Relaxed structures: Cd4SeTe3

One point defect at a time was put into Cd4SeTe3: Cd-on-Te antisite (site 3 of 6); Cd-on-Te antisite (site 4 of 6). The perfect cell has 32 atoms. Its lattice was held, and the atoms relaxed.

Cd4SeTe3 (Pm), relaxed in r2SCAN+D3(BJ):
{"group": "Pm", "cell": {"a": 7.853, "b": 4.538, "c": 15.038, "beta": 100.09}, "sites": [["Cd", "1a", 0.0036, 0, 0.0137], ["Cd", "1a", 0.2497, 0, 0.7518], ["Cd", "1a", 0.4831, 0, 0.4897], ["Cd", "1a", 0.7627, 0, 0.2462], ["Cd", "1b", 0.0119, 0.5, 0.4949], ["Cd", "1b", 0.2386, 0.5, 0.2531], ["Cd", "1b", 0.502, 0.5, 0.0017], ["Cd", "1b", 0.7491, 0.5, 0.7489], ["Se", "1a", 0.0691, 0, 0.1937], ["Se", "1b", 0.3103, 0.5, 0.4333], ["Te", "1a", 0.3094, 0, 0.9405], ["Te", "1a", 0.5575, 0, 0.6814], ["Te", "1a", 0.8122, 0, 0.4356], ["Te", "1b", 0.063, 0.5, 0.6845], ["Te", "1b", 0.5599, 0.5, 0.1906], ["Te", "1b", 0.8179, 0.5, 0.9406]]}

A neutral Cd-on-Te antisite (site 3 of 6) in Cd4SeTe3 (Pm), 32-atom cell, relaxed in r2SCAN:
32
Lattice="7.8994 4.5651 -0.0041 7.8994 -4.5651 -0.0041 -5.2586 0 -14.8895" pbc="T T T"
Te 4.014 2.283 -14.108
Te 3.951 -2.283 -14.036
Te 0.099 0.024 -13.926
Te 7.999 -0.024 -13.93
Cd 3.969 2.283 -11.274
Cd 4.041 -2.283 -11.19
Cd 0.081 0.013 -11.077
Cd 7.98 -0.013 -11.081
Te 1.4 -2.283 -10.177
Te -2.57 -0.023 -10.186
Te 5.329 0.023 -10.19
Cd 1.484 2.283 -10.088
Cd 9.082 2.283 -7.364
Cd 8.856 -2.283 -7.282
Cd 5.301 0.05 -7.344
Cd 5.301 4.515 -7.344
Te 10.447 -0.053 -6.537
Te 2.548 0.053 -6.533
Se 6.558 2.283 -6.464
Se 6.379 -2.283 -6.441
Cd 6.64 -2.283 -3.759
Cd 6.673 2.283 -3.778
Cd 2.507 0.019 -3.687
Cd 10.406 -0.019 -3.691
Te 3.942 -2.283 -2.863
Se -0.051 0.009 -2.901
Se 7.848 -0.009 -2.905
Te 3.975 2.283 -2.829
Cd 0.033 -0.008 -0.218
Cd 7.933 0.008 -0.222
Cd 4.063 -2.283 -0.026
Cd 3.983 2.283 -0.009

A neutral Cd-on-Te antisite (site 3 of 6) in Cd4SeTe3 (Pm), 32-atom cell, relaxed in PBEsol:
32
Lattice="7.8212 4.5205 -0.0042 7.8212 -4.5205 -0.0042 -5.2063 0 -14.7401" pbc="T T T"
Te 3.905 -2.26 -13.891
Te 3.952 2.26 -13.948
Te 0.086 0.021 -13.797
Te 7.908 -0.021 -13.801
Cd 3.971 -2.26 -11.073
Cd 3.961 2.26 -11.145
Cd 0.081 0.036 -10.981
Cd 7.902 -0.036 -10.985
Te 1.356 -2.26 -10.088
Te -2.549 -0.012 -10.086
Te 5.272 0.012 -10.09
Cd 1.47 2.26 -9.971
Cd 5.263 0.048 -7.276
Cd 8.987 2.26 -7.308
Cd 5.263 4.473 -7.276
Cd 8.823 -2.26 -7.166
Te 2.543 0.033 -6.465
Te 10.364 -0.033 -6.469
Se 6.346 -2.26 -6.391
Se 6.496 2.26 -6.398
Cd 6.574 -2.26 -3.728
Cd 10.303 -0.017 -3.652
Cd 6.604 2.26 -3.735
Cd 2.481 0.017 -3.648
Se -0.052 0.009 -2.871
Se 7.769 -0.009 -2.875
Te 3.903 -2.26 -2.836
Te 3.932 2.26 -2.805
Cd 0.024 -0.004 -0.213
Cd 7.846 0.004 -0.218
Cd 4.001 -2.26 -0.025
Cd 3.935 2.26 -0.013

A neutral Cd-on-Te antisite (site 3 of 6) in Cd4SeTe3 (Pm), 32-atom cell, relaxed in r2SCAN+D3(BJ):
32
Lattice="7.8525 4.538 -0.0048 7.8525 -4.538 -0.0048 -5.226 0 -14.8019" pbc="T T T"
Cd -1.247 2.269 -14.795
Te 4.044 2.269 -14.077
Te 3.944 -2.269 -13.949
Te 0.135 0.033 -13.813
Te 7.988 -0.033 -13.817
Cd 3.968 2.269 -11.279
Cd 4.059 -2.269 -11.123
Cd 0.101 -0.001 -10.976
Cd 7.954 0.001 -10.98
Te 1.44 -2.269 -10.079
Te -2.542 -0.038 -10.121
Te 5.31 0.038 -10.126
Cd 1.546 2.269 -10.044
Cd 8.66 -2.269 -7.357
Cd 5.206 0.065 -7.288
Cd 9.032 2.269 -7.274
Cd 5.206 4.473 -7.288
Te 10.324 -0.103 -6.504
Te 2.472 0.103 -6.499
Se 6.245 -2.269 -6.395
Se 6.497 2.269 -6.428
Cd 6.632 2.269 -3.759
Cd 6.601 -2.269 -3.743
Cd 2.494 0.027 -3.669
Cd 10.346 -0.027 -3.674
Se -0.055 0.011 -2.888
Se 7.798 -0.011 -2.893
Te 3.919 -2.269 -2.849
Te 3.959 2.269 -2.797
Cd 0.054 -0.008 -0.224
Cd 7.907 0.008 -0.229
Cd 4.109 -2.269 -0.031

A neutral Cd-on-Te antisite (site 4 of 6) in Cd4SeTe3 (Pm), 32-atom cell, relaxed in r2SCAN:
32
Lattice="7.8994 4.5651 -0.0041 7.8994 -4.5651 -0.0041 -5.2586 0 -14.8895" pbc="T T T"
Te 3.951 -2.251 -14.199
Te 3.951 2.251 -14.199
Te 7.909 0 -14.067
Te 0.058 0 -13.657
Cd 3.643 -2.129 -11.439
Cd 3.643 2.129 -11.439
Cd 7.752 0 -11.274
Te 1.13 -2.278 -10.196
Te 5.131 0 -10.212
Te 1.13 2.278 -10.196
Cd -3.443 0 -10.112
Cd -0.532 0 -9.879
Cd 9.313 -2.156 -7.376
Cd -2.016 0 -7.446
Cd 9.313 2.156 -7.376
Cd 5.436 0 -7.302
Te 10.951 0 -6.584
Se 6.789 -2.183 -6.457
Te 2.69 0 -6.539
Se 6.789 2.183 -6.457
Cd 6.775 -2.253 -3.787
Cd 6.775 2.253 -3.787
Cd 2.575 0 -3.715
Cd 10.591 0 -3.691
Se 0.019 0 -2.924
Se 8.002 0 -2.928
Te 4.073 -2.245 -2.849
Te 4.073 2.245 -2.849
Cd 7.715 0 -0.251
Cd -0.019 0 -0.231
Cd 4.069 -2.142 -0.022
Cd 4.069 2.142 -0.022

A neutral Cd-on-Te antisite (site 4 of 6) in Cd4SeTe3 (Pm), 32-atom cell, relaxed in PBEsol:
32
Lattice="7.8212 4.5205 -0.0042 7.8212 -4.5205 -0.0042 -5.2063 0 -14.7401" pbc="T T T"
Te 3.906 -2.231 -14.026
Te 3.906 2.231 -14.026
Te 7.831 0 -13.922
Te 0.019 0 -13.47
Cd 3.663 -2.078 -11.278
Cd 3.663 2.078 -11.278
Cd 7.788 0 -11.145
Te 1.127 -2.192 -10.12
Te 5.171 0 -10.107
Te 1.127 2.192 -10.12
Cd -0.704 0 -10
Cd 11.964 0 -9.856
Cd -1.959 0 -7.407
Cd 9.243 -2.156 -7.338
Cd 9.243 2.156 -7.338
Cd 5.411 0 -7.243
Te 10.854 0 -6.552
Te 2.696 0 -6.473
Se 6.741 -2.179 -6.413
Se 6.741 2.179 -6.413
Cd 6.713 -2.24 -3.757
Cd 6.713 2.24 -3.757
Cd 2.562 0 -3.679
Cd 10.473 0 -3.654
Se 0.03 0 -2.888
Se 7.908 0 -2.88
Te 4.036 -2.229 -2.819
Te 4.036 2.229 -2.819
Cd -0.02 0 -0.22
Cd 7.631 0 -0.203
Cd 4.014 -2.129 -0.014
Cd 4.014 2.129 -0.014

A neutral Cd-on-Te antisite (site 4 of 6) in Cd4SeTe3 (Pm), 32-atom cell, relaxed in r2SCAN+D3(BJ):
32
Lattice="7.8525 4.538 -0.0048 7.8525 -4.538 -0.0048 -5.226 0 -14.8019" pbc="T T T"
Te 3.918 -2.236 -14.118
Te 3.918 2.236 -14.118
Te 7.856 0 -13.987
Te 0.031 0 -13.519
Cd 3.639 -2.129 -11.367
Cd 3.639 2.129 -11.367
Cd 7.724 0 -11.205
Te 5.11 0 -10.156
Te 1.128 -2.255 -10.142
Te 1.128 2.255 -10.142
Cd -3.474 0 -9.996
Cd -0.566 0 -9.912
Cd -1.959 0 -7.423
Cd 9.274 -2.136 -7.339
Cd 5.411 0 -7.27
Cd 9.274 2.136 -7.339
Te 10.918 0 -6.551
Te 2.681 0 -6.505
Se 6.761 -2.167 -6.425
Se 6.761 2.167 -6.425
Cd 6.736 -2.237 -3.769
Cd 6.736 2.237 -3.769
Cd 2.557 0 -3.697
Cd 10.527 0 -3.664
Se 0.014 0 -2.914
Se 7.951 0 -2.897
Te 4.052 -2.228 -2.828
Te 4.052 2.228 -2.828
Cd -0.027 0 -0.236
Cd 7.639 0 -0.227
Cd 4.036 -2.125 -0.013
Cd 4.036 2.125 -0.013
